Relaxed structures: GaB3N3As

Sheets with different numbers of (100) layers were taken from layered GaB3N3As, stacked as in the bulk. Indices refer to the conventional cell of the ordered crystal (Cm). Each sheet stands free in vacuum, and its atoms and in-plane lattice relaxed.

A sheet of GaB3N3As (Cm), 1 layer, unstable to distortion according to a learned potential, relaxed in PBE+D3(BJ) (VASP):
8
Lattice="2.8446 0 0 0 5.0875 0 0 0 16.608" pbc="T T F"
N 0 1.717 6.492
B 0 3.141 6.523
N 1.422 3.825 6.547
Ga 1.422 0.603 6.588
As 1.422 0.641 9.614
B 1.422 2.544 10.131
B 0 4.601 10.089
N 0 3.167 10.195

A sheet of GaB3N3As (Cm), 2 layers, relaxed in PBE+D3(BJ) (VASP):
16
Lattice="2.8409 0 0 0 5.0884 0 0 0 23.2436" pbc="T T F"
N 0 1.688 6.435
Ga 1.42 0.573 6.537
B 0 3.112 6.47
N 1.42 3.796 6.495
As 1.42 0.636 9.541
B 1.42 2.539 10.042
B 0 4.594 10.029
N 0 3.16 10.103
B 1.42 0.288 13.241
N 1.42 3.954 13.195
N 0 0.972 13.268
Ga 0 2.839 13.33
As 0 2.926 16.29
B 1.42 1.8 16.773
B 0 4.832 16.814
N 1.42 0.365 16.882
